Relaxed structures: Ti2GaC

Films of Ti2GaC with (11-20) faces were cut to different thicknesses. Each has the bulk's composition, and bare surfaces. Indices refer to the conventional cell of the ordered crystal (R3m). The in-plane lattice was held at the bulk's, and all atoms relaxed.

The (11-20) surface of Ti2GaC (R3m), 4.6 Å film, relaxed in r2SCAN:
12
Lattice="6.9601 -0.0021 0 -1.3428 5.1252 0 0 0 16.0365" pbc="T T F"
C 5.652 0.613 6.543
Ti -0.592 2.489 6.636
Ti 3.559 3.881 6.597
Ga 1.038 4.689 6.679
Ti 0.038 0.023 8.018
Ti 4.289 1.148 8.018
Ga 1.748 2.173 8.018
C 4.965 3.173 8.018
Ti -0.592 2.489 9.401
Ti 3.559 3.881 9.439
Ga 1.038 4.689 9.358
C 5.652 0.613 9.494

The (11-20) surface of Ti2GaC (R3m), 4.6 Å film, relaxed in PBEsol:
12
Lattice="6.9172 0 0 -1.333 5.0877 0 0 0 16.0365" pbc="T T F"
C 5.611 0.605 6.551
Ti -0.601 2.478 6.64
Ti 3.559 3.83 6.598
Ga 1.04 4.663 6.679
Ti 0.034 0.031 8.018
Ti 4.261 1.145 8.018
Ga 1.734 2.173 8.018
C 4.932 3.153 8.018
Ti -0.601 2.478 9.397
Ti 3.559 3.83 9.439
Ga 1.04 4.663 9.358
C 5.611 0.605 9.485

The (11-20) surface of Ti2GaC (R3m), 6.1 Å film, relaxed in r2SCAN:
16
Lattice="6.9601 -0.0021 0 -1.3428 5.1252 0 0 0 17.5548" pbc="T T F"
C 5.645 0.64 6.534
Ti 3.605 3.911 6.525
Ti 6.298 2.517 6.551
Ga 1.125 4.552 7.133
Ga 1.733 2.12 7.729
C 4.951 3.198 7.93
Ti 0.003 0.074 8.057
Ti 4.285 1.185 8.053
Ti -0.669 2.636 9.497
Ti 3.614 3.747 9.502
C 5.622 0.636 9.625
Ga 1.061 4.683 9.826
Ga 1.796 1.989 10.422
Ti 4.277 1.349 11.03
C 4.974 3.202 11.021
Ti 5.626 5.08 11.004

The (11-20) surface of Ti2GaC (R3m), 6.1 Å film, relaxed in PBEsol:
16
Lattice="6.9172 0 0 -1.333 5.0877 0 0 0 17.5548" pbc="T T F"
C 5.606 0.632 6.544
Ti 3.598 3.861 6.535
Ti 6.251 2.509 6.565
Ga 1.118 4.534 7.109
Ga 1.721 2.121 7.765
C 4.921 3.173 7.949
Ti 0.001 0.07 8.06
Ti 4.262 1.174 8.055
Ti -0.665 2.613 9.495
Ti 3.596 3.718 9.5
C 5.588 0.629 9.605
Ga 1.054 4.665 9.79
Ga 1.784 1.99 10.446
Ti 4.265 1.317 11.02
C 4.939 3.176 11.011
Ti 5.585 5.053 10.99

The (11-20) surface of Ti2GaC (R3m), 7.6 Å film, relaxed in r2SCAN:
20
Lattice="6.9601 -0.0021 0 -1.3428 5.1252 0 0 0 19.073" pbc="T T F"
C 5.644 0.62 6.515
Ti 3.589 3.886 6.55
Ti -0.606 2.496 6.62
Ga 1.102 4.58 6.963
C 4.966 3.158 7.947
Ti 0.003 0.024 8.007
Ti 4.304 1.153 8.012
Ga 1.731 2.19 8.05
C 5.653 0.597 9.537
Ti -0.669 2.596 9.537
Ti 3.605 3.727 9.537
Ga 0.985 4.924 9.537
Ga 1.731 2.19 11.023
Ti 0.003 0.024 11.066
Ti 4.304 1.153 11.061
C 4.966 3.158 11.126
Ga 1.102 4.58 12.11
Ti -0.606 2.496 12.454
Ti 3.589 3.886 12.523
C 5.644 0.62 12.558

The (11-20) surface of Ti2GaC (R3m), 7.6 Å film, relaxed in PBEsol:
20
Lattice="6.9172 0 0 -1.333 5.0877 0 0 0 19.073" pbc="T T F"
C 5.606 0.607 6.531
Ti -0.622 2.488 6.625
Ti 3.592 3.828 6.558
Ga 1.105 4.554 6.971
Ti 0.001 0.031 8.014
Ti 4.277 1.149 8.018
Ga 1.719 2.181 8.042
C 4.934 3.142 7.974
C 5.612 0.594 9.537
Ti -0.664 2.581 9.537
Ti 3.586 3.701 9.537
Ga 0.982 4.894 9.537
Ga 1.719 2.181 11.031
Ti 0.001 0.031 11.059
Ti 4.277 1.149 11.056
C 4.934 3.142 11.099
Ga 1.105 4.554 12.102
Ti -0.622 2.488 12.448
C 5.606 0.607 12.542
Ti 3.592 3.828 12.515

The (11-20) surface of Ti2GaC (R3m), 9.1 Å film, relaxed in r2SCAN:
24
Lattice="6.9601 -0.0021 0 -1.3428 5.1252 0 0 0 20.5913" pbc="T T F"
C 5.648 0.618 6.514
Ti 3.591 3.881 6.524
Ti -0.604 2.497 6.576
Ga 1.134 4.535 7.118
Ga 1.742 2.122 7.906
C 4.966 3.17 7.912
Ti 0.007 0.036 8.014
Ti 4.303 1.164 8.011
C 5.636 0.613 9.547
Ti 6.27 2.614 9.504
Ti 3.612 3.743 9.49
Ga 1.009 4.864 9.788
Ga 1.681 2.301 10.804
C 4.965 3.176 11.044
Ti 6.942 0.052 11.087
Ti 4.283 1.181 11.102
Ti -0.664 2.599 12.577
Ti 3.631 3.726 12.581
C 5.638 0.608 12.679
Ga 1.071 4.685 12.685
Ga 1.805 1.972 13.474
Ti -1.276 5.06 14.015
Ti 4.263 1.319 14.067
C 4.977 3.181 14.078

The (11-20) surface of Ti2GaC (R3m), 9.1 Å film, relaxed in PBEsol:
24
Lattice="6.9172 0 0 -1.333 5.0877 0 0 0 20.5913" pbc="T T F"
C 5.609 0.608 6.535
Ti 3.591 3.827 6.543
Ti -0.614 2.485 6.598
Ga 1.133 4.506 7.119
Ga 1.729 2.119 7.949
C 4.934 3.149 7.946
Ti 0.004 0.039 8.028
Ti 4.277 1.157 8.023
Ti 6.235 2.598 9.509
Ti 3.592 3.717 9.5
C 5.6 0.611 9.551
Ga 1.004 4.837 9.771
Ga 1.671 2.293 10.82
C 4.933 3.155 11.041
Ti 6.901 0.055 11.083
Ti 4.259 1.173 11.091
C 5.6 0.605 12.646
Ti -0.662 2.582 12.563
Ti 3.61 3.701 12.569
Ga 1.062 4.662 12.642
Ga 1.8 1.962 13.472
Ti 4.258 1.284 14.048
Ti -1.281 5.029 13.994
C 4.942 3.152 14.056
